Relaxed structures: C10H8BrN3O2

Biaxial strain was applied to C10H8BrN3O2 in the (001) plane. Positive strain is tensile. The atoms and the rest of the lattice relaxed, so that the only stress is the imposed one.

C10H8BrN3O2 (P21/m), relaxed in r2SCAN+D3(BJ):
{"group": "P2_1/m", "cell": {"a": 6.92, "b": 6.73, "c": 11.36, "beta": 105.95}, "sites": [["Br", "2e", 0.0764, 0.25, 0.5051], ["C", "2e", 0.0242, 0.75, 0.2352], ["C", "2e", 0.1719, 0.75, 0.4636], ["C", "2e", 0.278, 0.25, 0.9819], ["C", "2e", 0.37, 0.75, 0.5346], ["C", "2e", 0.3872, 0.75, 0.3501], ["C", "2e", 0.4565, 0.75, 0.2383], ["C", "4f", 0.0498, 0.0697, 0.8179], ["C", "4f", 0.2021, 0.0711, 0.927], ["H", "2e", 0.3804, 0.25, 0.7365], ["H", "2e", 0.3949, 0.25, 0.0678], ["H", "4f", 0.0112, 0.0676, 0.2265], ["H", "4f", 0.2617, 0.5686, 0.9687], ["H", "4f", 0.4014, 0.6186, 0.1829], ["N", "2e", 0.1857, 0.75, 0.3457], ["N", "2e", 0.4431, 0.75, 0.6634], ["N", "2e", 0.4996, 0.75, 0.4636], ["O", "2e", 0.3204, 0.75, 0.7245], ["O", "2e", 0.3729, 0.25, 0.291]]}

C10H8BrN3O2 (P21/m), relaxed in rVV10:
{"group": "P2_1/m", "cell": {"a": 6.914, "b": 6.674, "c": 11.39, "beta": 106.09}, "sites": [["Br", "2e", 0.08, 0.25, 0.5048], ["C", "2e", 0.0232, 0.75, 0.2343], ["C", "2e", 0.1724, 0.75, 0.464], ["C", "2e", 0.2809, 0.25, 0.9843], ["C", "2e", 0.3722, 0.75, 0.5356], ["C", "2e", 0.3893, 0.75, 0.3501], ["C", "2e", 0.4587, 0.75, 0.2378], ["C", "4f", 0.051, 0.067, 0.8193], ["C", "4f", 0.2042, 0.0684, 0.9291], ["H", "2e", 0.3769, 0.25, 0.7371], ["H", "2e", 0.3987, 0.25, 0.0707], ["H", "4f", 0.0107, 0.0723, 0.2253], ["H", "4f", 0.2644, 0.5733, 0.9713], ["H", "4f", 0.403, 0.6166, 0.1821], ["N", "2e", 0.1861, 0.75, 0.3456], ["N", "2e", 0.4459, 0.75, 0.6649], ["N", "2e", 0.497, 0.25, 0.5356], ["O", "2e", 0.3212, 0.75, 0.7268], ["O", "2e", 0.3666, 0.25, 0.2883]]}

C10H8BrN3O2 (P21/m), -2% biaxial strain in the (001) plane, relaxed in r2SCAN+D3(BJ):
{"group": "P2_1/m", "cell": {"a": 6.783, "b": 6.599, "c": 11.445, "beta": 105.75}, "sites": [["Br", "2e", 0.0856, 0.25, 0.5098], ["C", "2e", 0.0207, 0.75, 0.2331], ["C", "2e", 0.1677, 0.75, 0.46], ["C", "2e", 0.279, 0.25, 0.9853], ["C", "2e", 0.3689, 0.75, 0.5308], ["C", "2e", 0.3886, 0.75, 0.3479], ["C", "2e", 0.4592, 0.75, 0.2368], ["C", "4f", 0.0527, 0.0662, 0.8203], ["C", "4f", 0.2038, 0.0676, 0.93], ["H", "2e", 0.3748, 0.25, 0.7389], ["H", "2e", 0.3947, 0.25, 0.0718], ["H", "4f", 0.0082, 0.0736, 0.2243], ["H", "4f", 0.2629, 0.5747, 0.9721], ["H", "4f", 0.4028, 0.6159, 0.1821], ["N", "2e", 0.1832, 0.75, 0.3433], ["N", "2e", 0.4419, 0.75, 0.6583], ["N", "2e", 0.4983, 0.25, 0.5394], ["O", "2e", 0.316, 0.75, 0.7186], ["O", "2e", 0.3706, 0.25, 0.296]]}

C10H8BrN3O2 (P21/m), -2% biaxial strain in the (001) plane, relaxed in rVV10:
{"group": "P2_1/m", "cell": {"a": 6.775, "b": 6.541, "c": 11.489, "beta": 105.78}, "sites": [["Br", "2e", 0.0905, 0.25, 0.5108], ["C", "2e", 0.0192, 0.75, 0.2313], ["C", "2e", 0.1672, 0.75, 0.4592], ["C", "2e", 0.2815, 0.25, 0.9883], ["C", "2e", 0.3699, 0.75, 0.5303], ["C", "2e", 0.3898, 0.75, 0.3467], ["C", "2e", 0.4608, 0.75, 0.2354], ["C", "4f", 0.0543, 0.0634, 0.8225], ["C", "4f", 0.2058, 0.0648, 0.9328], ["H", "2e", 0.3718, 0.25, 0.7404], ["H", "2e", 0.3976, 0.25, 0.0752], ["H", "4f", 0.0072, 0.0786, 0.2222], ["H", "4f", 0.2648, 0.5797, 0.9754], ["H", "4f", 0.404, 0.6137, 0.1805], ["N", "2e", 0.1827, 0.75, 0.3421], ["N", "2e", 0.443, 0.75, 0.6582], ["N", "2e", 0.4961, 0.25, 0.54], ["O", "2e", 0.3149, 0.75, 0.7193], ["O", "2e", 0.3661, 0.25, 0.2949]]}

C10H8BrN3O2 (P21/m), -1% biaxial strain in the (001) plane, relaxed in r2SCAN+D3(BJ):
{"group": "P2_1/m", "cell": {"a": 6.852, "b": 6.666, "c": 11.395, "beta": 105.79}, "sites": [["Br", "2e", 0.0812, 0.25, 0.5072], ["C", "2e", 0.0226, 0.75, 0.2342], ["C", "2e", 0.1696, 0.75, 0.462], ["C", "2e", 0.2781, 0.25, 0.9836], ["C", "2e", 0.3691, 0.75, 0.5329], ["C", "2e", 0.3878, 0.75, 0.3491], ["C", "2e", 0.4579, 0.75, 0.2376], ["C", "4f", 0.051, 0.068, 0.819], ["C", "4f", 0.2025, 0.0694, 0.9284], ["H", "2e", 0.3776, 0.25, 0.7377], ["H", "2e", 0.3942, 0.25, 0.0698], ["H", "4f", 0.0099, 0.0705, 0.2254], ["H", "4f", 0.2618, 0.5715, 0.9704], ["H", "4f", 0.4023, 0.6173, 0.1825], ["N", "2e", 0.1844, 0.75, 0.3446], ["N", "2e", 0.442, 0.75, 0.661], ["N", "2e", 0.4996, 0.25, 0.5378], ["O", "2e", 0.3177, 0.75, 0.7218], ["O", "2e", 0.3723, 0.25, 0.2934]]}

C10H8BrN3O2 (P21/m), -1% biaxial strain in the (001) plane, relaxed in rVV10:
{"group": "P2_1/m", "cell": {"a": 6.845, "b": 6.607, "c": 11.432, "beta": 105.85}, "sites": [["Br", "2e", 0.0856, 0.25, 0.5082], ["C", "2e", 0.0217, 0.75, 0.2324], ["C", "2e", 0.1696, 0.75, 0.4612], ["C", "2e", 0.2804, 0.25, 0.9867], ["C", "2e", 0.3706, 0.75, 0.5327], ["C", "2e", 0.3897, 0.75, 0.3481], ["C", "2e", 0.4604, 0.75, 0.2363], ["C", "4f", 0.0521, 0.0652, 0.8213], ["C", "4f", 0.2043, 0.0666, 0.9313], ["H", "2e", 0.3737, 0.25, 0.7389], ["H", "2e", 0.3972, 0.25, 0.0733], ["H", "4f", 0.0094, 0.0755, 0.2233], ["H", "4f", 0.2639, 0.5764, 0.9736], ["H", "4f", 0.4044, 0.6152, 0.181], ["N", "2e", 0.1846, 0.75, 0.3435], ["N", "2e", 0.4435, 0.75, 0.6613], ["N", "2e", 0.4967, 0.25, 0.5381], ["O", "2e", 0.317, 0.75, 0.7227], ["O", "2e", 0.3674, 0.25, 0.2918]]}

C10H8BrN3O2 (P21/m), +1% biaxial strain in the (001) plane, relaxed in r2SCAN+D3(BJ):
{"group": "P2_1/m", "cell": {"a": 6.99, "b": 6.801, "c": 11.316, "beta": 106.02}, "sites": [["Br", "2e", 0.0708, 0.25, 0.5018], ["C", "2e", 0.027, 0.75, 0.2373], ["C", "2e", 0.1747, 0.75, 0.4664], ["C", "2e", 0.2761, 0.25, 0.9791], ["C", "2e", 0.3712, 0.75, 0.5376], ["C", "2e", 0.3875, 0.75, 0.3522], ["C", "2e", 0.456, 0.75, 0.24], ["C", "4f", 0.0472, 0.0716, 0.8156], ["C", "4f", 0.1998, 0.0729, 0.9244], ["H", "2e", 0.3824, 0.25, 0.7345], ["H", "2e", 0.3935, 0.25, 0.0647], ["H", "4f", 0.014, 0.0644, 0.2285], ["H", "4f", 0.2597, 0.5653, 0.966], ["H", "4f", 0.4017, 0.62, 0.1842], ["N", "2e", 0.1879, 0.75, 0.3479], ["N", "2e", 0.4441, 0.75, 0.6669], ["N", "2e", 0.4992, 0.75, 0.4661], ["O", "2e", 0.323, 0.75, 0.7283], ["O", "2e", 0.3736, 0.25, 0.2875]]}

C10H8BrN3O2 (P21/m), +1% biaxial strain in the (001) plane, relaxed in rVV10:
{"group": "P2_1/m", "cell": {"a": 6.983, "b": 6.741, "c": 11.34, "beta": 106.19}, "sites": [["Br", "2e", 0.0741, 0.25, 0.5016], ["C", "2e", 0.0259, 0.75, 0.236], ["C", "2e", 0.1757, 0.75, 0.4666], ["C", "2e", 0.28, 0.25, 0.9816], ["C", "2e", 0.3739, 0.75, 0.5383], ["C", "2e", 0.3897, 0.75, 0.3518], ["C", "2e", 0.4583, 0.75, 0.239], ["C", "4f", 0.0488, 0.0688, 0.8173], ["C", "4f", 0.2029, 0.0702, 0.9267], ["H", "2e", 0.3787, 0.25, 0.7354], ["H", "2e", 0.3986, 0.25, 0.0676], ["H", "4f", 0.0132, 0.0693, 0.227], ["H", "4f", 0.2634, 0.5701, 0.9687], ["H", "4f", 0.4033, 0.6179, 0.1829], ["N", "2e", 0.1885, 0.75, 0.3474], ["N", "2e", 0.4477, 0.75, 0.6683], ["N", "2e", 0.4969, 0.25, 0.5334], ["O", "2e", 0.3247, 0.75, 0.7306], ["O", "2e", 0.3666, 0.25, 0.2849]]}

C10H8BrN3O2 (P21/m), +2% biaxial strain in the (001) plane, relaxed in r2SCAN+D3(BJ):
{"group": "P2_1/m", "cell": {"a": 7.06, "b": 6.868, "c": 11.277, "beta": 106.01}, "sites": [["Br", "2e", 0.0659, 0.25, 0.4997], ["C", "2e", 0.0299, 0.75, 0.2384], ["C", "2e", 0.1771, 0.75, 0.468], ["C", "2e", 0.2734, 0.25, 0.9771], ["C", "2e", 0.3717, 0.75, 0.5393], ["C", "2e", 0.3875, 0.75, 0.3533], ["C", "2e", 0.4557, 0.75, 0.2407], ["C", "4f", 0.0443, 0.0733, 0.8144], ["C", "4f", 0.197, 0.0746, 0.9227], ["H", "2e", 0.3843, 0.25, 0.7333], ["H", "2e", 0.391, 0.25, 0.0623], ["H", "4f", 0.0167, 0.0615, 0.2296], ["H", "4f", 0.257, 0.5623, 0.964], ["H", "4f", 0.4022, 0.6213, 0.1847], ["N", "2e", 0.1899, 0.75, 0.349], ["N", "2e", 0.4441, 0.75, 0.6691], ["N", "2e", 0.4984, 0.75, 0.4675], ["O", "2e", 0.3243, 0.75, 0.7308], ["O", "2e", 0.3754, 0.25, 0.2853]]}

C10H8BrN3O2 (P21/m), +2% biaxial strain in the (001) plane, relaxed in rVV10:
{"group": "P2_1/m", "cell": {"a": 7.052, "b": 6.808, "c": 11.298, "beta": 106.23}, "sites": [["Br", "2e", 0.069, 0.25, 0.4992], ["C", "2e", 0.0285, 0.75, 0.2372], ["C", "2e", 0.1782, 0.75, 0.4684], ["C", "2e", 0.2783, 0.25, 0.9794], ["C", "2e", 0.3747, 0.75, 0.5402], ["C", "2e", 0.3897, 0.75, 0.3529], ["C", "2e", 0.4577, 0.75, 0.2397], ["C", "4f", 0.0464, 0.0706, 0.8159], ["C", "4f", 0.2009, 0.0719, 0.9249], ["H", "2e", 0.3808, 0.25, 0.7343], ["H", "2e", 0.3974, 0.25, 0.0651], ["H", "4f", 0.0157, 0.0662, 0.2282], ["H", "4f", 0.2616, 0.567, 0.9666], ["H", "4f", 0.4035, 0.6192, 0.1833], ["N", "2e", 0.1904, 0.75, 0.3487], ["N", "2e", 0.4483, 0.75, 0.6708], ["N", "2e", 0.4976, 0.25, 0.5319], ["O", "2e", 0.3268, 0.75, 0.7335], ["O", "2e", 0.3677, 0.25, 0.2825]]}

C10H8BrN3O2 (P21/m), +2% biaxial strain in the (001) plane, other dimensions held, relaxed in r2SCAN+D3(BJ):
{"group": "P2_1/m", "cell": {"a": 7.06, "b": 6.868, "c": 11.376, "beta": 106.3}, "sites": [["Br", "2e", 0.0666, 0.25, 0.5013], ["C", "2e", 0.0289, 0.75, 0.2388], ["C", "2e", 0.1765, 0.75, 0.467], ["C", "2e", 0.2725, 0.25, 0.977], ["C", "2e", 0.3715, 0.75, 0.5382], ["C", "2e", 0.3868, 0.75, 0.3537], ["C", "2e", 0.4546, 0.75, 0.2421], ["C", "4f", 0.045, 0.0733, 0.814], ["C", "4f", 0.1967, 0.0746, 0.9225], ["H", "2e", 0.3852, 0.25, 0.7321], ["H", "2e", 0.3891, 0.25, 0.0625], ["H", "4f", 0.0158, 0.0614, 0.2299], ["H", "4f", 0.2561, 0.5623, 0.964], ["H", "4f", 0.4006, 0.6213, 0.1864], ["N", "2e", 0.189, 0.75, 0.349], ["N", "2e", 0.4441, 0.75, 0.6672], ["N", "2e", 0.4981, 0.75, 0.4673], ["O", "2e", 0.3241, 0.75, 0.728], ["O", "2e", 0.3752, 0.25, 0.287]]}

C10H8BrN3O2 (P21/m), +2% biaxial strain in the (001) plane, other dimensions held, relaxed in rVV10:
{"group": "P2_1/m", "cell": {"a": 7.052, "b": 6.808, "c": 11.407, "beta": 106.39}, "sites": [["Br", "2e", 0.0689, 0.25, 0.5005], ["C", "2e", 0.0286, 0.75, 0.2382], ["C", "2e", 0.1783, 0.75, 0.4677], ["C", "2e", 0.2745, 0.25, 0.979], ["C", "2e", 0.375, 0.75, 0.5392], ["C", "2e", 0.3899, 0.75, 0.3536], ["C", "2e", 0.4576, 0.75, 0.2414], ["C", "4f", 0.0455, 0.0706, 0.815], ["C", "4f", 0.1981, 0.0719, 0.9242], ["H", "2e", 0.3808, 0.25, 0.7329], ["H", "2e", 0.3916, 0.25, 0.065], ["H", "4f", 0.0159, 0.0662, 0.2291], ["H", "4f", 0.2578, 0.567, 0.9662], ["H", "4f", 0.403, 0.6192, 0.1855], ["N", "2e", 0.1904, 0.75, 0.3491], ["N", "2e", 0.4485, 0.75, 0.6687], ["N", "2e", 0.4972, 0.25, 0.5321], ["O", "2e", 0.3267, 0.75, 0.7305], ["O", "2e", 0.3674, 0.25, 0.2844]]}
